Crystal record: Ta2ZrCN2 (Cm)

This crystal was derived from Ta2NbCN2 (Pm; itself made from TaN by substitution) by rearranging the C and N atoms into a pattern of space group Cm, then replacing Nb by Zr.

Method
Structure relaxed by PBE in the program Quantum ESPRESSO. Relaxed separately: the machine-learned potential SevenNet-l3i5.

Computing times, on virtual CPUs of a shared server
Method | k-points | One run
PBE (Quantum ESPRESSO) | 7×7×7 | 5.2 min on 16 CPUs
SCAN (VASP) | 7×7×7 | not given
SevenNet-l3i5 | n/a | under 1 s on 1 CPU
One run is the wall time to compute the 12-atom cell from scratch, at fixed geometry with those k-points, plus any analysis of its bands, orbitals and charges, which differs between methods.

The density of states is a broadened average over interpolated bands, and can be 20% or more from the value at the Fermi level itself. The formation energy's elemental references include diamond-cubic C.

Structure
The crystal is monoclinic, Cm (No. 8), with a = 10.645 Å, b = 5.986 Å, c = 5.423 Å, β = 120.5°. Its sites are C 2a (0.1914, 0, 0.404), 2a (0.8025, 0, 0.990); N 2a (0.6851, 0, 0.390), 2a (0.3064, 0, 0.994), 2a (0.0066, 0, 0.628), 2a (0.5055, 0, 0.615); Zr 4b (0.3328, 0.250, 0.336); Ta 2a (0.0008, 0, 0.999), 2a (0.4996, 0, 0.992), 4b (0.1672, 0.250, 0.671).

Stability
At 0 K, SevenNet-l3i5 finds no imaginary vibration in a supercell of 24 atoms.

Properties
Property | Method and value
Formation energy (eV/atom) | PBE gives −0.936, SevenNet-l3i5 gives −0.897
Volume per atom (Å³) | PBE gives 12.41, SevenNet-l3i5 gives 12.56
Bulk modulus (GPa) | SevenNet-l3i5 gives 247
Density of states within 0.4 eV of E_F (states/eV per atom) | PBE gives 0.41

It has no band gap in PBE, and the states at the Fermi level are mainly Ta d and Zr d.